Crystal record: Cd4S2SeTe (C2/m)

Cd4S2SeTe was modelled from Pb4S2SeTe (C2/m; itself made from Pb2STe by substitution) by replacing Pb by Cd.

How was it computed?
We optimised the atoms and lattice with plane-wave r2SCAN in VASP, keeping the symmetry. We then ran PBE (VASP) on the result. For comparison we relaxed it with PBEsol (GPAW) and the machine-learned potential MACE-MPA-0.

Computing times, on virtual CPUs of a shared server
Method | k-points | One run
r2SCAN (VASP) | 9×9×5 | not given
r2SCAN (GPAW) | 9×9×5 | 8.1 min on 8 CPUs
PBEsol (GPAW) | 9×9×5 | 3.3 min on 6 CPUs
PBE (VASP) | 9×9×5 | not given
MACE-MPA-0 | n/a | under 1 s on 1 CPU
One run is the wall time to compute the 8-atom cell from scratch, at fixed geometry with those k-points, plus any analysis of its bands, orbitals and charges, which differs between methods.

A machine-learned potential finds that this structure, once disturbed, distorts and gains at least 64 meV per atom. The density of states is a broadened average over interpolated bands, and can be 20% or more from the value at the Fermi level itself. The formation energy's elemental references include the S8 molecule.

Where are the atoms?
data_Cd4S2SeTe
_symmetry_space_group_name_H-M 'C2/m'
_symmetry_Int_Tables_number 12
_cell_length_a 13.359
_cell_length_b 3.998
_cell_length_c 7.005
_cell_angle_alpha 90
_cell_angle_beta 100.11
_cell_angle_gamma 90
loop_
_atom_site_label
_atom_site_fract_x
_atom_site_fract_y
_atom_site_fract_z
S1 0.2508 0 0.2565
Se1 0 0 0.5
Te1 0 0.5 0
Cd1 0.1373 0 0.8617
Cd2 0.3708 0 0.6099

What is known of its stability?
At 0 K, MACE-MPA-0 finds a vibration that is very soft or unstable.

What does the calculation predict?
Property | r2SCAN | PBEsol | MACE-MPA-0 | PBE
Formation energy (eV/atom) | −0.581 | −0.431 | −0.429 | n/a
Volume per atom (Å³) | 23.02 | 22.03 | 23.53 | n/a
Bulk modulus (GPa) | n/a | n/a | 53 | n/a
Density of states at E_F (states/eV per atom) | 0.11 | 0.17 | n/a | 0.17

It has no band gap in r2SCAN, and the states at the Fermi level are mainly Te p and Cd s.